Relaxed structures from a DFT study of interstitial Ti in AlAs (F-43m)

They can include metastable forms and reference structures, such as a clean host or a free molecule. Learned potentials proposed many of the starting structures, and made any amorphous part.

A periodic cell (Al64As64Ti, charge +4), relaxed in r2SCAN:
129
Lattice="-11.3574 0 11.3574 0 11.3574 11.3574 -11.3574 11.3574 0" pbc="T T T"
Al -2.841 2.851 0.016
Al -0.106 0.121 0.107
Al -5.581 5.595 0.098
Al -8.517 8.533 0.195
Al -2.838 0.025 2.841
Al -5.662 2.851 2.837
Al -0.014 2.851 2.844
Al -2.838 5.673 2.841
Al -8.507 5.685 2.877
Al -11.359 8.536 2.88
Al -5.671 8.518 2.877
Al -8.524 11.372 2.88
As -4.259 4.269 4.262
As -7.097 7.111 4.272
As -9.934 9.947 4.274
As -12.774 12.785 4.262
Al -5.571 0.121 5.572
Al -0.097 5.595 5.582
Al -8.509 2.888 5.673
Al -2.835 2.851 5.665
Al -11.35 5.694 5.686
Al -5.678 5.689 5.681
Al -14.157 8.536 5.677
Al -8.517 8.525 5.695
Al -2.876 8.519 5.672
Al -11.354 11.365 5.683
Al -5.685 11.359 5.686
Al -8.526 14.17 5.675
As -7.099 4.282 7.1
As -9.937 7.108 7.1
As -4.269 7.111 7.099
As -12.763 9.947 7.103
As -7.098 9.947 7.1
As -15.606 12.796 7.126
As -9.934 12.776 7.102
As -12.78 15.623 7.125
Al -8.518 0.207 8.518
Al -11.362 2.888 8.526
Al -5.673 2.888 8.511
Al -14.16 5.685 8.529
Al -8.517 5.702 8.519
Al -2.875 5.685 8.51
Al -16.842 8.533 8.52
Al -11.342 8.526 8.519
Al -5.692 8.526 8.518
Al -0.194 8.533 8.517
Al -14.157 11.372 8.513
Al -8.517 11.351 8.519
Al -2.878 11.373 8.525
Al -11.36 14.17 8.511
Al -5.673 14.17 8.528
Al -8.517 16.855 8.519
As -9.936 4.282 9.937
As -12.765 7.111 9.938
As -7.098 7.108 9.938
As -9.937 9.947 9.938
As -4.271 9.947 9.935
As -7.1 12.775 9.936
As -15.613 15.628 9.949
As -15.579 9.976 9.968
As -18.426 12.824 9.968
As -12.776 12.791 9.951
As -9.961 15.592 9.964
As -12.811 18.442 9.964
Al -8.518 8.526 11.343
Al -8.526 2.888 11.364
Al -11.356 5.689 11.357
Al -5.685 5.694 11.351
Al -14.16 8.518 11.365
Al -2.878 8.536 11.361
Al -17.022 11.38 11.372
Al -11.35 11.359 11.351
Al -5.679 11.366 11.356
Al -14.194 14.209 11.362
Al -8.507 14.17 11.363
Al -11.365 17.037 11.367
As -12.775 4.269 12.777
As -15.608 7.131 12.786
As -9.938 7.111 12.766
As -7.101 9.947 12.764
As -18.426 9.976 12.815
As -12.779 9.96 12.778
As -21.268 12.797 12.788
As -15.614 12.793 12.78
As -9.949 12.791 12.776
As -4.259 12.785 12.777
As -18.445 15.628 12.78
As -12.776 15.631 12.776
As -7.121 15.623 12.783
As -9.961 18.441 12.813
As -15.615 18.455 12.778
As -12.782 21.278 12.784
Al -8.527 5.685 14.16
Al -11.364 8.519 14.16
Al -5.675 8.536 14.158
Al -14.197 11.372 14.196
Al -8.51 11.373 14.157
Al -17.032 14.209 14.199
Al -11.36 14.209 14.195
Al -14.196 17.043 14.197
As -12.784 7.133 15.609
As -15.615 9.96 15.615
As -9.967 9.978 15.579
As -18.443 12.791 15.618
As -12.78 12.794 15.613
As -7.124 12.797 15.606
As -21.269 15.623 15.613
As -15.617 15.631 15.617
As -9.947 15.628 15.613
As -18.43 18.442 15.582
As -12.777 18.455 15.617
As -15.61 21.278 15.611
Al -8.519 8.533 16.841
Al -11.372 11.382 17.021
Al -14.199 14.209 17.032
Al -17.027 17.037 17.028
As -12.813 9.978 18.425
As -15.617 12.791 18.444
As -9.967 12.824 18.426
As -18.43 15.592 18.431
As -12.78 15.628 18.445
As -15.581 18.442 18.431
As -21.292 18.466 18.459
As -18.46 21.299 18.462
Ti -19.875 19.879 19.876
As -12.787 12.797 21.268
As -15.611 15.623 21.271
As -18.456 18.465 21.294
As -21.289 21.299 21.29

A periodic cell (Al64As64Ti, charge +2, atomic moments summing to 1.5 μB), relaxed in r2SCAN:
129
Lattice="-11.3574 0 11.3574 0 11.3574 11.3574 -11.3574 11.3574 0" pbc="T T T"
Al -0.012 0.011 0.012
Al -2.828 2.827 0.013
Al -5.659 5.66 0.008
Al -2.828 0.011 2.829
Al -5.67 2.838 2.844
Al -0.012 2.828 2.828
Al -8.514 5.679 2.846
Al -2.845 5.663 2.845
Al -11.356 8.525 2.84
Al -5.683 8.513 2.846
Al -8.531 11.355 2.845
As -4.267 4.261 4.267
As -7.099 7.098 4.261
As -9.933 9.93 4.264
As -12.778 12.778 4.262
Al -5.659 0.005 5.66
Al -8.514 2.841 5.683
Al -2.844 2.838 5.671
Al -11.35 5.679 5.683
Al -5.684 5.681 5.684
Al -0.01 5.659 5.66
Al -14.189 8.535 5.653
Al -8.514 8.514 5.684
Al -2.847 8.513 5.683
Al -11.352 11.355 5.666
Al -5.684 11.356 5.684
As -7.099 4.257 7.099
As -9.936 7.098 7.099
As -4.261 7.098 7.099
As -12.775 9.931 7.094
As -7.099 9.941 7.099
As -15.621 12.773 7.1
As -9.928 12.782 7.092
As -12.78 15.619 7.097
Al -8.539 0.005 8.538
Al -11.354 2.838 8.528
Al -5.683 2.84 8.515
Al -14.188 5.658 8.538
Al -8.513 5.68 8.514
Al -2.847 5.679 8.515
Al -11.351 8.513 8.514
Al -5.684 8.514 8.514
Al -0.009 8.535 8.544
Al -14.175 11.371 8.498
Al -8.513 11.356 8.514
Al -2.845 11.355 8.531
Al -11.393 14.158 8.492
Al -16.926 8.624 8.625
Al -8.686 16.934 8.682
As -9.93 4.261 9.931
As -12.773 7.095 9.934
As -7.099 7.098 9.937
As -9.929 9.933 9.929
As -4.264 9.93 9.934
As -18.456 12.773 9.934
As -12.782 12.768 9.945
As -7.092 12.783 9.928
As -15.623 15.62 9.932
As -12.781 18.454 9.935
As -15.551 9.989 10.004
As -10.024 15.517 10.024
Al -11.348 11.343 11.348
Al -14.209 14.198 11.346
Al -8.527 2.838 11.354
Al -11.353 5.663 11.353
Al -5.683 5.679 11.351
Al -14.17 8.489 11.385
Al -8.514 8.513 11.351
Al -2.841 8.525 11.357
Al -17.057 11.371 11.379
Al -5.666 11.354 11.353
Al -8.49 14.159 11.393
Al -11.389 17.053 11.389
Al -8.545 19.893 11.364
As -12.777 4.263 12.778
As -15.621 7.095 12.781
As -9.934 7.095 12.774
As -18.461 9.931 12.779
As -12.778 9.943 12.777
As -7.094 9.931 12.776
As -21.293 12.778 12.778
As -15.61 12.768 12.773
As -9.945 12.768 12.781
As -4.262 12.778 12.778
As -18.459 15.62 12.776
As -12.777 15.597 12.777
As -7.096 15.62 12.779
As -15.621 18.453 12.775
As -9.935 18.454 12.78
As -12.778 21.294 12.778
Al -8.538 5.66 14.19
Al -11.385 8.49 14.17
Al -14.207 11.343 14.207
Al -8.497 11.372 14.175
Al -17.064 14.158 14.162
Al -11.345 14.199 14.208
Al -14.164 17.053 14.165
Al -17.01 19.892 14.192
As -10.004 9.991 15.55
As -15.528 15.516 15.529
As -12.782 7.096 15.621
As -15.626 9.933 15.625
As -18.463 12.783 15.627
As -12.773 12.768 15.608
As -7.099 12.774 15.621
As -21.308 15.615 15.605
As -9.931 15.62 15.623
As -18.443 18.444 15.637
As -12.774 18.453 15.62
As -15.609 21.305 15.609
Al -8.631 8.625 16.931
Al -16.867 16.931 16.872
Al -19.893 14.213 17.02
Al -11.38 11.372 17.057
Al -14.161 14.158 17.064
As -15.632 18.445 18.443
As -12.78 9.932 18.46
As -15.627 12.783 18.462
As -9.934 12.774 18.455
As -12.775 15.619 18.458
As -18.456 15.69 18.455
As -21.282 18.445 18.468
Ti -18.456 18.437 18.455
As -18.456 21.275 18.456
Al -17.019 14.213 19.893
As -12.777 12.778 21.293
As -15.604 15.614 21.308
As -18.469 18.446 21.277
As -21.304 21.305 21.303

A periodic cell (Al64As64Ti, atomic moments summing to 1.9 μB), relaxed in r2SCAN:
129
Lattice="-11.3574 0 11.3574 0 11.3574 11.3574 -11.3574 11.3574 0" pbc="T T T"
Al -0.006 0.015 0.007
Al -2.833 0.016 2.831
Al -5.674 2.837 2.843
Al -8.522 5.679 2.842
Al -2.844 5.677 2.843
Al -11.354 8.519 2.84
Al -5.686 8.517 2.84
Al -8.528 11.356 2.843
As -4.262 4.262 4.261
As -7.1 7.098 4.26
As -9.936 9.937 4.26
As -12.773 12.786 4.26
Al -2.844 2.837 5.674
Al -11.354 5.68 5.675
Al -5.681 5.678 5.681
Al -8.519 8.516 5.678
Al -2.841 8.516 5.685
Al -11.352 11.356 5.669
Al -5.681 11.36 5.68
As -7.099 4.253 7.098
As -9.936 7.098 7.097
As -4.261 7.098 7.098
As -12.779 9.932 7.084
As -7.099 9.94 7.097
As -15.618 12.774 7.098
As -9.931 12.779 7.089
As -12.777 15.618 7.098
Al -11.353 2.837 8.522
Al -8.516 5.678 8.515
Al -2.844 5.679 8.52
Al -11.356 8.517 8.51
Al -5.678 8.516 8.518
Al -14.179 11.367 8.5
Al -8.516 11.36 8.515
Al -2.844 11.356 8.526
Al -17.034 14.191 8.519
Al -11.374 14.166 8.502
Al -16.934 8.602 8.617
Al -8.638 16.949 8.637
Al -11.351 19.877 8.552
As -9.935 4.263 9.934
As -12.778 7.097 9.928
As -7.097 7.098 9.936
As -9.929 9.931 9.928
As -4.261 9.936 9.936
As -18.457 12.774 9.935
As -12.778 12.771 9.942
As -7.089 12.78 9.929
As -15.619 15.618 9.934
As -12.784 18.455 9.942
As -15.56 9.988 9.994
As -9.998 15.545 9.998
Al -11.346 11.345 11.345
Al -14.206 14.195 11.349
Al -14.197 2.842 11.357
Al -8.523 2.837 11.353
Al -11.353 5.677 11.353
Al -5.675 5.678 11.353
Al -14.179 8.496 11.376
Al -8.511 8.517 11.355
Al -2.842 8.518 11.356
Al -17.053 11.368 11.376
Al -5.669 11.356 11.353
Al -8.502 14.166 11.375
Al -11.372 17.046 11.374
Al -8.555 19.878 11.353
As -12.778 4.268 12.776
As -15.625 7.097 12.776
As -9.93 7.097 12.777
As -18.47 9.931 12.774
As -12.778 9.943 12.776
As -7.085 9.931 12.779
As -21.293 12.786 12.781
As -15.611 12.771 12.776
As -9.944 12.771 12.777
As -4.262 12.786 12.771
As -18.456 15.618 12.776
As -12.777 15.605 12.776
As -7.099 15.618 12.776
As -15.612 18.455 12.77
As -9.942 18.456 12.783
As -12.777 21.302 12.776
Al -11.358 2.841 14.195
Al -11.376 8.497 14.177
Al -14.209 11.345 14.207
Al -8.501 11.368 14.176
Al -17.051 14.166 14.178
Al -11.349 14.196 14.204
Al -19.874 17.032 14.204
Al -14.181 17.046 14.18
Al -16.999 19.877 14.2
As -12.776 7.097 15.624
As -15.626 9.931 15.625
As -9.994 9.989 15.558
As -18.466 12.78 15.623
As -12.777 12.771 15.61
As -7.097 12.773 15.618
As -15.556 15.546 15.555
As -21.298 15.626 15.612
As -9.935 15.618 15.62
As -18.436 18.466 15.617
As -12.771 18.457 15.611
As -15.606 21.318 15.604
Al -8.621 8.601 16.936
Al -16.915 16.951 16.916
Al -19.885 14.211 17.028
Al -8.52 14.19 17.034
Al -22.706 17.031 17.038
Al -14.203 19.879 17
Al -17.023 22.708 17.026
Al -11.376 11.367 17.053
Al -14.18 14.167 17.052
As -15.617 18.468 18.432
As -12.775 9.93 18.469
As -15.624 12.779 18.464
As -9.936 12.774 18.456
As -18.458 15.643 18.453
As -12.778 15.618 18.455
As -21.294 18.466 18.475
Ti -18.456 18.457 18.455
As -18.456 21.289 18.455
Al -17.03 14.213 19.88
Al -14.206 17.033 19.872
Al -19.887 22.708 19.886
As -12.782 12.786 21.292
As -15.615 15.627 21.296
As -18.479 18.467 21.294
As -21.307 21.318 21.305
Al -17.038 17.033 22.706

A periodic cell (Al64As64Ti, charge +1, atomic moments summing to 2.1 μB), relaxed in r2SCAN:
129
Lattice="-11.3574 0 11.3574 0 11.3574 11.3574 -11.3574 11.3574 0" pbc="T T T"
Al -0.007 0.005 0.008
Al -2.832 2.83 0.007
Al -2.831 0.005 2.832
Al -5.672 2.837 2.842
Al -0.006 2.83 2.833
Al -8.516 5.679 2.842
Al -2.841 5.668 2.842
Al -11.356 8.521 2.84
Al -5.681 8.513 2.841
Al -8.525 11.352 2.841
As -4.262 4.26 4.263
As -7.098 7.097 4.259
As -9.935 9.932 4.262
As -12.777 12.776 4.26
Al -8.516 2.838 5.681
Al -2.84 2.837 5.673
Al -11.355 5.678 5.681
Al -5.681 5.678 5.681
Al -8.516 8.513 5.681
Al -2.84 8.513 5.682
Al -17.024 11.355 5.668
Al -11.356 11.352 5.671
Al -5.681 11.353 5.682
Al -8.529 14.196 5.667
Al -11.356 17.022 5.67
As -7.098 4.257 7.099
As -9.937 7.097 7.099
As -4.259 7.097 7.098
As -12.777 9.932 7.093
As -7.098 9.936 7.098
As -15.619 12.776 7.097
As -9.934 12.774 7.093
As -12.778 15.617 7.096
Al -11.355 2.837 8.525
Al -5.68 2.839 8.516
Al -8.515 5.678 8.516
Al -2.841 5.678 8.516
Al -11.356 8.513 8.515
Al -5.68 8.513 8.516
Al -19.886 11.355 8.53
Al -14.175 11.374 8.501
Al -8.515 11.353 8.515
Al -2.84 11.352 8.526
Al -11.378 14.171 8.5
Al -5.667 14.197 8.53
Al -11.356 19.883 8.533
Al -16.934 8.618 8.62
Al -8.621 16.931 8.622
As -9.934 4.26 9.934
As -12.776 7.092 9.934
As -7.098 7.097 9.938
As -9.931 9.93 9.932
As -4.261 9.932 9.935
As -18.457 12.776 9.935
As -12.777 12.774 9.945
As -7.093 12.773 9.935
As -15.62 15.62 9.933
As -12.778 18.456 9.936
As -15.554 9.995 10
As -9.997 15.55 9.998
Al -11.348 11.346 11.349
Al -8.524 2.837 11.356
Al -11.355 5.668 11.355
Al -5.68 5.678 11.355
Al -14.174 8.495 11.38
Al -8.515 8.513 11.356
Al -2.839 8.521 11.357
Al -17.054 11.374 11.379
Al -5.67 11.352 11.356
Al -14.203 14.201 11.351
Al -8.498 14.171 11.379
Al -11.377 17.05 11.378
Al -5.669 17.022 11.356
Al -8.532 19.884 11.356
As -12.777 4.259 12.777
As -15.62 7.092 12.778
As -9.934 7.092 12.777
As -18.461 9.932 12.778
As -12.777 9.943 12.777
As -7.093 9.932 12.777
As -21.294 12.776 12.777
As -15.609 12.774 12.777
As -9.944 12.775 12.777
As -4.26 12.776 12.777
As -18.458 15.617 12.775
As -12.777 15.608 12.777
As -7.095 15.617 12.779
As -15.618 18.456 12.775
As -9.935 18.457 12.779
As -12.777 21.293 12.777
Al -11.379 8.496 14.175
Al -14.205 11.346 14.205
Al -8.5 11.375 14.175
Al -17.054 14.171 14.176
Al -11.349 14.201 14.204
Al -19.884 17.021 14.198
Al -14.176 17.05 14.177
Al -17.021 19.883 14.198
As -12.778 7.093 15.62
As -15.622 9.93 15.623
As -9.999 9.995 15.555
As -18.46 12.774 15.62
As -12.776 12.775 15.609
As -7.096 12.776 15.62
As -21.302 15.61 15.61
As -15.556 15.55 15.557
As -9.933 15.62 15.621
As -18.452 18.455 15.62
As -12.775 18.457 15.619
As -15.61 21.303 15.61
Al -8.618 8.618 16.935
Al -16.933 16.931 16.932
Al -14.198 19.884 17.022
Al -11.379 11.375 17.054
Al -14.175 14.17 17.055
As -12.777 9.932 18.461
As -15.62 12.774 18.461
As -9.935 12.776 18.459
As -18.456 15.621 18.455
As -12.776 15.617 18.459
As -21.29 18.455 18.459
Ti -18.456 18.459 18.455
As -15.621 18.456 18.452
As -18.455 21.291 18.456
Al -14.198 17.022 19.884
As -12.777 12.776 21.294
As -15.61 15.61 21.301
As -18.459 18.456 21.291
As -21.302 21.303 21.301

A periodic cell (Al64As64Ti, charge +3, atomic moments summing to 0.7 μB), relaxed in r2SCAN:
129
Lattice="-11.3574 0 11.3574 0 11.3574 11.3574 -11.3574 11.3574 0" pbc="T T T"
Al -2.842 2.84 0.011
Al -0.09 0.086 0.088
Al -5.607 5.621 0.076
Al -8.519 8.531 0.173
Al -2.838 0.006 2.841
Al -5.667 2.838 2.837
Al -0.008 2.837 2.842
Al -2.84 5.665 2.839
Al -8.506 5.669 2.871
Al -11.355 8.519 2.87
Al -5.667 8.51 2.875
Al -8.521 11.36 2.871
As -4.259 4.256 4.262
As -7.097 7.1 4.269
As -9.934 9.936 4.269
As -12.775 12.773 4.261
Al -5.593 0.086 5.587
Al -0.085 5.612 5.593
Al -2.837 2.837 5.671
Al -8.511 2.869 5.676
Al -11.351 5.684 5.685
Al -5.678 5.678 5.681
Al -14.165 8.52 5.68
Al -8.516 8.517 5.692
Al -2.872 8.512 5.673
Al -11.354 11.354 5.683
Al -5.685 11.355 5.685
Al -8.524 14.169 5.676
As -7.099 4.269 7.1
As -9.937 7.099 7.1
As -4.268 7.1 7.099
As -12.767 9.936 7.102
As -7.098 9.94 7.099
As -15.611 12.782 7.121
As -9.935 12.769 7.101
As -12.779 15.614 7.115
Al -8.528 0.143 8.511
Al -11.36 2.869 8.525
Al -5.677 2.867 8.514
Al -14.166 5.668 8.53
Al -8.518 5.69 8.518
Al -2.866 5.675 8.511
Al -16.863 8.528 8.52
Al -11.345 8.517 8.52
Al -5.69 8.518 8.518
Al -0.152 8.539 8.509
Al -8.517 11.346 8.519
Al -14.165 11.36 8.515
Al -2.87 11.362 8.524
Al -11.359 14.169 8.512
Al -5.669 14.168 8.529
Al -8.517 16.866 8.518
As -9.936 4.268 9.937
As -12.768 7.1 9.938
As -7.099 7.099 9.937
As -9.937 9.939 9.938
As -4.267 9.937 9.935
As -12.778 12.783 9.946
As -7.098 12.769 9.937
As -15.616 15.618 9.945
As -12.798 18.441 9.948
As -15.58 9.963 9.97
As -18.44 12.797 9.953
As -9.956 15.582 9.964
Al -8.518 8.518 11.345
Al -8.523 2.867 11.359
Al -11.356 5.678 11.357
Al -5.684 5.684 11.352
Al -14.163 8.51 11.368
Al -2.867 8.52 11.356
Al -17.026 11.369 11.368
Al -11.351 11.355 11.351
Al -5.679 11.354 11.356
Al -14.195 14.202 11.36
Al -8.507 14.167 11.367
Al -11.36 17.031 11.361
As -12.775 4.257 12.777
As -15.604 7.118 12.79
As -9.937 7.1 12.768
As -7.1 9.936 12.768
As -18.423 9.963 12.814
As -12.777 9.954 12.779
As -21.273 12.783 12.784
As -15.616 12.785 12.777
As -9.947 12.781 12.779
As -4.258 12.773 12.778
As -18.449 15.617 12.777
As -12.775 15.625 12.773
As -7.11 15.612 12.783
As -15.615 18.448 12.777
As -9.952 18.43 12.81
As -12.783 21.269 12.784
Al -8.526 5.674 14.168
Al -11.364 8.512 14.163
Al -5.679 8.52 14.167
Al -14.198 11.367 14.196
Al -8.512 11.362 14.164
Al -17.033 14.201 14.198
Al -11.361 14.203 14.194
Al -14.196 17.034 14.197
As -12.791 7.122 15.603
As -15.614 9.954 15.617
As -9.967 9.967 15.584
As -18.447 12.783 15.616
As -12.78 12.787 15.613
As -7.12 12.786 15.608
As -21.279 15.614 15.614
As -15.62 15.624 15.618
As -9.946 15.616 15.617
As -18.444 18.44 15.594
As -12.777 18.448 15.616
As -15.61 21.269 15.611
Al -8.528 8.536 16.879
Al -11.37 11.373 17.023
Al -14.199 14.202 17.032
Al -17.032 17.031 17.033
As -12.808 9.967 18.427
As -15.614 12.781 18.447
As -9.961 12.804 18.433
As -18.429 15.581 18.436
As -12.777 15.616 18.448
As -15.583 18.43 18.44
As -18.411 21.291 18.44
As -21.298 18.412 18.451
Ti -19.887 19.892 19.862
As -12.785 12.786 21.275
As -15.614 15.615 21.285
As -18.446 18.442 21.305
As -21.311 21.292 21.343

A periodic cell (Al27As27Ti, charge +2, atomic moments summing to 1.3 μB), relaxed in r2SCAN:
55
Lattice="-8.5181 0 8.5181 0 8.5181 8.5181 -8.5181 8.5181 0" pbc="T T T"
Al -5.689 8.489 2.814
Al -8.519 11.315 2.811
As -4.276 4.208 4.232
As -7.126 7.086 4.219
As -9.926 9.883 4.221
Al -5.82 5.684 5.7
Ti -2.853 5.67 5.656
Al -8.539 8.468 5.668
Al -11.361 11.187 5.656
Al -5.672 11.328 5.662
As -7.13 4.206 7.097
As -9.947 7.056 7.077
As -12.794 9.887 7.098
As -7.131 9.929 7.057
As -9.927 12.731 7.081
As -4.344 7.112 7.154
Al -8.531 5.652 8.495
Al -11.354 8.467 8.486
Al -0.005 8.494 8.498
Al -14.211 11.316 8.499
Al -2.851 11.325 8.479
Al -5.759 8.584 8.563
Al -8.483 11.301 8.553
Al -11.414 14.204 8.623
As -9.927 4.2 9.893
As -12.799 7.083 9.9
As -7.111 7.067 9.921
As -15.622 9.905 9.916
As -9.971 9.922 9.905
As -4.247 9.924 9.933
As -12.805 12.722 9.934
As -7.108 12.783 9.916
As -9.931 15.605 9.931
Al -11.316 5.681 11.207
Al -8.465 8.583 11.281
Al -5.733 11.307 11.284
Al -14.197 14.174 11.339
Al -11.375 16.99 11.349
Al -11.364 11.33 11.353
Al -8.545 14.159 11.35
As -9.875 7.104 12.691
As -12.795 9.907 12.748
As -15.599 12.722 12.732
As -7.084 9.929 12.778
As -9.95 12.744 12.761
As -12.782 15.579 12.759
Al -16.905 14.194 14.138
Al -11.377 8.548 14.183
Al -8.541 11.328 14.172
Al -11.365 14.158 14.176
Al -14.186 16.995 14.167
As -9.94 9.904 15.599
As -12.781 12.744 15.591
As -15.603 15.608 15.611
Al -14.187 14.159 16.999

A periodic cell (Al27As27Ti, charge +4), relaxed in HSE06:
55
Lattice="-8.5181 0 8.5181 0 8.5181 8.5181 -8.5181 8.5181 0" pbc="T T T"
Al -0.108 0.084 0.088
Al -2.765 2.739 0.079
Al -5.684 5.673 0.179
Al -2.756 0.084 2.736
Al -0.101 2.738 2.743
Al -5.678 2.849 2.855
Al -2.875 5.649 2.855
Al -8.498 5.67 2.864
Al -5.697 8.474 2.862
As -4.277 4.253 4.259
As -7.096 7.075 4.267
As -9.942 9.922 4.304
Al -5.694 0.186 5.668
Al -8.508 2.85 5.681
Al -2.873 2.849 5.662
Al -11.185 5.672 5.678
Al -5.689 5.655 5.673
Al -0.201 5.674 5.662
Al -8.5 8.474 5.668
Al -2.879 8.475 5.678
Al -5.691 11.167 5.67
As -7.104 4.253 7.083
As -9.927 7.118 7.127
As -4.283 7.076 7.078
As -7.132 9.906 7.115
As -12.757 9.952 7.124
As -9.97 12.742 7.114
Al -5.703 2.849 8.488
Al -8.508 5.649 8.486
Al -2.879 5.673 8.482
Al -11.356 8.521 8.525
Al -5.682 8.476 8.483
Al -8.532 11.342 8.513
As -9.951 4.288 9.929
As -7.151 7.121 9.902
As -15.579 9.922 9.937
As -4.319 9.925 9.924
As -9.954 9.951 9.926
As -12.767 12.742 9.908
As -9.947 15.547 9.933
As -12.753 7.118 9.955
As -7.131 12.741 9.951
Al -5.7 5.675 11.159
Al -8.55 8.524 11.329
Al -11.369 11.343 11.347
As -9.975 7.121 12.729
As -12.765 9.905 12.747
As -7.148 9.953 12.731
As -9.93 12.741 12.746
As -15.623 12.761 12.777
As -12.793 15.59 12.776
Ti -14.209 14.187 14.189
As -9.956 9.925 15.558
As -12.794 12.76 15.603
As -15.624 15.59 15.604

A periodic cell (Al27As27Ti, charge +3, net moment 1 μB), relaxed in HSE06:
55
Lattice="-8.5181 0 8.5181 0 8.5181 8.5181 -8.5181 8.5181 0" pbc="T T T"
Al -0.094 0.065 0.073
Al -2.791 2.777 0.055
Al -5.69 5.682 0.159
Al -2.773 0.064 2.749
Al -5.678 2.835 2.848
Al -0.082 2.771 2.761
Al -2.866 5.653 2.849
Al -8.508 5.665 2.853
Al -5.699 8.485 2.854
As -4.275 4.249 4.255
As -7.104 7.077 4.259
As -9.944 9.924 4.28
Al -5.699 0.131 5.665
Al -8.516 2.836 5.683
Al -2.867 2.838 5.66
Al -11.205 5.68 5.672
Al -5.691 5.659 5.672
Al -0.166 5.688 5.665
Al -8.509 8.486 5.665
Al -2.869 8.486 5.681
Al -5.691 11.184 5.67
As -7.108 4.25 7.086
As -9.927 7.116 7.12
As -4.278 7.078 7.083
As -12.771 9.941 7.108
As -7.129 9.904 7.113
As -9.967 12.747 7.102
Al -5.703 2.838 8.493
Al -8.515 5.653 8.494
Al -2.872 5.667 8.488
Al -11.36 8.521 8.521
Al -5.68 8.486 8.492
Al -8.531 11.345 8.511
As -9.951 4.278 9.929
As -7.143 7.118 9.905
As -15.6 9.925 9.936
As -9.956 9.95 9.924
As -4.297 9.926 9.923
As -12.778 12.747 9.911
As -9.95 15.561 9.93
As -12.759 7.116 9.956
As -7.124 12.741 9.952
Al -5.698 5.688 11.192
Al -8.549 8.525 11.33
Al -11.37 11.345 11.347
As -9.972 7.118 12.738
As -7.138 9.944 12.742
As -12.747 15.596 12.749
As -12.767 9.903 12.75
As -15.63 12.725 12.767
As -9.928 12.742 12.754
Ti -14.216 14.202 14.182
As -9.957 9.927 15.583
As -12.782 12.744 15.614
As -15.649 15.596 15.652

A periodic cell (Al27As27Ti, charge +2, net moment 2 μB), relaxed in HSE06:
55
Lattice="-8.5181 0 8.5181 0 8.5181 8.5181 -8.5181 8.5181 0" pbc="T T T"
Al -0.014 0.015 0.015
Al -2.838 2.833 0.019
Al -5.72 5.706 0.018
Al -2.835 0.011 2.835
Al -0.021 2.832 2.838
Al -8.527 5.707 2.827
Al -5.708 8.544 2.839
Al -5.687 2.855 2.859
Al -2.862 5.687 2.861
As -4.274 4.273 4.272
As -7.102 7.107 4.265
As -9.962 9.956 4.272
Al -8.543 8.513 5.641
Al -5.712 0.011 5.71
Al -8.527 2.832 5.708
Al -2.861 2.856 5.685
Al -5.686 5.687 5.685
Al -0.02 5.706 5.718
Al -2.839 8.545 5.706
Al -11.264 5.791 5.797
Al -5.852 11.269 5.847
As -7.102 4.27 7.101
As -4.265 7.106 7.101
As -12.793 9.957 7.102
As -9.957 12.784 7.107
As -9.891 7.155 7.174
As -7.184 9.852 7.185
Al -5.708 2.833 8.527
Al -8.533 5.63 8.531
Al -2.827 5.705 8.528
Al -11.426 8.513 8.52
Al -5.638 8.514 8.541
Al -8.532 11.398 8.53
As -7.175 7.158 9.886
As -9.878 9.85 9.875
As -15.637 9.955 9.946
As -9.947 15.637 9.946
As -9.963 4.271 9.962
As -12.8 7.107 9.962
As -4.272 9.956 9.96
As -12.776 12.779 9.97
As -7.109 12.784 9.955
Al -11.21 11.265 11.215
Al -5.804 5.793 11.266
Al -8.522 8.513 11.423
As -9.964 7.107 12.797
As -12.791 10.021 12.79
As -7.104 9.956 12.791
As -15.618 12.78 12.804
Ti -12.792 12.775 12.789
As -9.967 12.78 12.776
As -12.791 15.609 12.791
As -9.946 9.954 15.636
As -12.806 12.781 15.613
As -15.637 15.637 15.635

A periodic cell (Al27As27Ti, charge +1, net moment 3 μB), relaxed in HSE06:
55
Lattice="-8.5181 0 8.5181 0 8.5181 8.5181 -8.5181 8.5181 0" pbc="T T T"
Al -0.015 0.013 0.013
Al -2.849 2.838 0.009
Al -2.843 0.004 2.844
Al -5.704 8.529 2.843
Al -8.527 11.356 2.849
Al -5.692 2.851 2.855
Al -2.858 5.686 2.857
As -4.274 4.27 4.272
As -7.11 7.103 4.265
As -9.958 9.953 4.269
Al -5.702 0.004 5.702
Al -2.856 2.851 5.69
Al -5.69 5.686 5.688
Al -8.533 8.523 5.655
Al -2.845 8.529 5.701
Al -8.527 14.212 5.706
Al -11.277 5.786 5.788
Al -5.79 11.268 5.79
As -7.105 4.262 7.104
As -4.266 7.102 7.107
As -12.795 9.953 7.105
As -9.955 12.79 7.108
As -9.896 7.158 7.169
As -7.161 9.89 7.163
Al -5.698 2.837 8.536
Al -8.532 5.64 8.532
Al -11.411 8.523 8.53
Al -5.652 8.523 8.533
Al -8.532 11.395 8.532
Al -11.357 14.212 8.536
Al -5.708 14.214 8.527
As -7.168 7.159 9.894
As -15.633 9.949 9.949
As -9.901 9.89 9.901
As -9.948 15.634 9.946
As -9.96 4.262 9.959
As -12.799 7.102 9.955
As -4.269 9.954 9.959
As -12.786 12.79 9.957
As -7.11 12.791 9.954
Al -5.787 5.785 11.275
Al -11.275 11.268 11.273
Al -8.531 8.523 11.411
Al -8.538 14.213 11.357
As -9.956 7.102 12.797
As -12.793 9.957 12.789
As -7.107 9.953 12.795
As -15.622 12.79 12.796
Ti -12.793 12.801 12.789
As -9.961 12.792 12.783
As -12.791 15.624 12.791
Al -8.538 11.357 14.214
As -9.951 9.949 15.63
As -12.798 12.792 15.623
As -15.636 15.634 15.633
